Relaxed structures: Zr7N4O8

In Zr7N4O8, every N atom was replaced by P or As. Each began in the structure of Zr7N4O8, and the atoms and the lattice relaxed within its symmetry.

Zr7N4O8 (P-1), relaxed in r2SCAN (VASP):
{"group": "P-1", "cell": {"a": 6.167, "b": 6.222, "c": 6.426, "alpha": 100.46, "beta": 99.79, "gamma": 99.22}, "sites": [["N", "2i", 0.0695, 0.9245, 0.3171], ["N", "2i", 0.4334, 0.5928, 0.1814], ["O", "2i", 0.0557, 0.6726, 0.8907], ["O", "2i", 0.1837, 0.4287, 0.5706], ["O", "2i", 0.3232, 0.0809, 0.9507], ["O", "2i", 0.4229, 0.8305, 0.5927], ["Zr", "1a", 0, 0, 0], ["Zr", "2i", 0.1584, 0.6137, 0.3224], ["Zr", "2i", 0.2801, 0.1273, 0.6179], ["Zr", "2i", 0.396, 0.6775, 0.8665]]}

Zr7N4O8 (P-1), relaxed in PBEsol (VASP):
{"group": "P-1", "cell": {"a": 6.132, "b": 6.191, "c": 6.381, "alpha": 100.37, "beta": 99.79, "gamma": 99.25}, "sites": [["N", "2i", 0.0692, 0.9256, 0.3177], ["N", "2i", 0.4348, 0.5932, 0.1816], ["O", "2i", 0.0552, 0.6719, 0.8933], ["O", "2i", 0.1831, 0.4298, 0.5713], ["O", "2i", 0.3241, 0.0789, 0.9499], ["O", "2i", 0.4246, 0.8303, 0.5915], ["Zr", "1a", 0, 0, 0], ["Zr", "2i", 0.1578, 0.6152, 0.3219], ["Zr", "2i", 0.2815, 0.1279, 0.6189], ["Zr", "2i", 0.3945, 0.6775, 0.8665]]}

Zr7N4O8 (P-1), relaxed in PBE (CP2K):
{"group": "P-1", "cell": {"a": 6.19, "b": 6.258, "c": 6.457, "alpha": 100.59, "beta": 99.88, "gamma": 99.2}, "sites": [["N", "2i", 0.0686, 0.9241, 0.3168], ["N", "2i", 0.434, 0.5944, 0.1816], ["O", "2i", 0.0558, 0.6729, 0.8893], ["O", "2i", 0.1835, 0.4271, 0.5697], ["O", "2i", 0.3227, 0.0842, 0.9537], ["O", "2i", 0.4184, 0.8308, 0.594], ["Zr", "1a", 0, 0, 0], ["Zr", "2i", 0.1595, 0.6147, 0.3235], ["Zr", "2i", 0.2772, 0.1263, 0.62], ["Zr", "2i", 0.3956, 0.6748, 0.8658]]}

Zr7P4O8 (P-1), relaxed in PBEsol (VASP):
{"group": "P-1", "cell": {"a": 6.442, "b": 6.66, "c": 7.757, "alpha": 105.05, "beta": 106.44, "gamma": 98.42}, "sites": [["O", "2i", 0.0678, 0.3197, 0.9695], ["O", "2i", 0.1687, 0.6539, 0.3607], ["O", "2i", 0.3063, 0.9638, 0.1515], ["O", "2i", 0.4242, 0.164, 0.6049], ["P", "2i", 0.0487, 0.8665, 0.6783], ["P", "2i", 0.4278, 0.6178, 0.8441], ["Zr", "1a", 0, 0, 0], ["Zr", "2i", 0.1371, 0.2585, 0.6886], ["Zr", "2i", 0.2798, 0.6387, 0.1352], ["Zr", "2i", 0.42, 0.8455, 0.6181]]}

Zr7P4O8 (P-1), relaxed in PBE (CP2K):
{"group": "P-1", "cell": {"a": 6.515, "b": 6.732, "c": 7.815, "alpha": 104.97, "beta": 106.15, "gamma": 98.47}, "sites": [["O", "2i", 0.0679, 0.32, 0.9689], ["O", "2i", 0.1718, 0.6563, 0.3619], ["O", "2i", 0.3052, 0.9642, 0.1511], ["O", "2i", 0.4242, 0.1624, 0.6051], ["P", "2i", 0.0522, 0.8701, 0.6798], ["P", "2i", 0.4259, 0.612, 0.8397], ["Zr", "1a", 0, 0, 0], ["Zr", "2i", 0.1334, 0.259, 0.6846], ["Zr", "2i", 0.2798, 0.639, 0.1345], ["Zr", "2i", 0.421, 0.8467, 0.6199]]}

Zr7As4O8 (P-1), relaxed in PBEsol (VASP):
{"group": "P-1", "cell": {"a": 6.523, "b": 6.768, "c": 7.938, "alpha": 106.01, "beta": 107.55, "gamma": 98.47}, "sites": [["As", "2i", 0.0399, 0.8488, 0.6731], ["As", "2i", 0.4356, 0.6322, 0.8539], ["O", "2i", 0.0676, 0.3205, 0.9741], ["O", "2i", 0.1638, 0.6668, 0.3556], ["O", "2i", 0.3015, 0.9648, 0.1559], ["O", "2i", 0.4259, 0.1619, 0.6093], ["Zr", "1a", 0, 0, 0], ["Zr", "2i", 0.1458, 0.2534, 0.7023], ["Zr", "2i", 0.2733, 0.6433, 0.1373], ["Zr", "2i", 0.4225, 0.8484, 0.6134]]}

Zr7As4O8 (P-1), relaxed in PBE (CP2K):
{"group": "P-1", "cell": {"a": 6.608, "b": 6.847, "c": 8.017, "alpha": 105.97, "beta": 107.48, "gamma": 98.46}, "sites": [["As", "2i", 0.0434, 0.8514, 0.6747], ["As", "2i", 0.4347, 0.628, 0.8518], ["O", "2i", 0.0668, 0.3207, 0.9735], ["O", "2i", 0.167, 0.6691, 0.3567], ["O", "2i", 0.3001, 0.9662, 0.1563], ["O", "2i", 0.4263, 0.1607, 0.6105], ["Zr", "1a", 0, 0, 0], ["Zr", "2i", 0.1428, 0.2543, 0.6997], ["Zr", "2i", 0.2727, 0.6443, 0.1371], ["Zr", "2i", 0.4226, 0.8503, 0.615]]}
